Li3NpSe4 (Fmmm)

This crystal was modelled from Na3NpO4 (Fmmm) by replacing Na by Li, then replacing O by Se.

Structure relaxed by PBEsol in our DFT code. Also run on that structure: PBEsol+U (VASP; U = 4 eV on Np f).

Computing times, on virtual CPUs of a shared AMD EPYC server
Method | k-points | One run
PBEsol (our DFT code) | 5×5×5 | 3.2 min on 2 CPUs
PBEsol+U (VASP) | 5×5×5 | not given
r2SCAN (our DFT code) | 5×5×5 | 1.7 min on 4 CPUs
HISS (our DFT code) | 3×3×3 | 5.9 min on 16 CPUs
HSE06 (our DFT code) | 5×5×5 | 26 min on 16 CPUs
One run is the wall time to compute the 16-atom cell from scratch, at fixed geometry with those k-points, plus any analysis of its bands, orbitals and charges, which differs between methods.

In compounds of U, Np and Pu the orbital moment opposes the spin and is usually the larger, so a spin moment doesn't compare with a measured moment. Several 5f metals to which DFT gives moments, such as δ-Pu and UAl2, really have no magnetic order. Spin-orbit coupling is strong in a 5f shell, and a method leaves it out unless its name or settings say otherwise. PBEsol: Without a Hubbard U, the 5f levels lie too near the Fermi level, and PBEsol's volumes for magnetic 5f compounds are typically 4 to 5% below the measured ones. PBEsol+U: A partly filled 5f shell can settle in one of several states, which need not be the lowest, nor the same in every cell. Bulk Li3NpSe4 was computed with parallel spins. At its relaxed geometry under PBEsol, one antiparallel start ends about 120 meV per magnetic atom higher, and no other order was tried.

{"space_group": "Fmmm (No. 69)", "abc_angstrom": [7.757, 10.751, 15.764], "angles": [90, 90, 90], "sites": [["Se", "8g", 0.246, 0, 0], ["Se", "8d", 0.25, 0, 0.25], ["Se", "16m", 0, 0.2443, 0.125], ["Li", "8i", 0, 0, 0.3744], ["Li", "8e", 0.25, 0.25, 0], ["Li", "8f", 0.25, 0.25, 0.25], ["Np", "8i", 0, 0, 0.1268]]}

Property | PBEsol | PBEsol+U
Formation energy (eV/atom) | −1.050 | n/a
Spin moment per atom (μB) | 0.25 | 0.25
Volume per atom (Å³) | 20.54 | n/a
Bulk modulus (GPa) | 42 | n/a

It has no band gap in PBEsol, and the states at the Fermi level are mainly Np f. r2SCAN in our DFT code disagrees on the formation energy, giving −1.358 eV/atom.

At 0 K, the machine-learned potential SevenNet-l3i5 finds no imaginary vibration in a supercell of 64 atoms.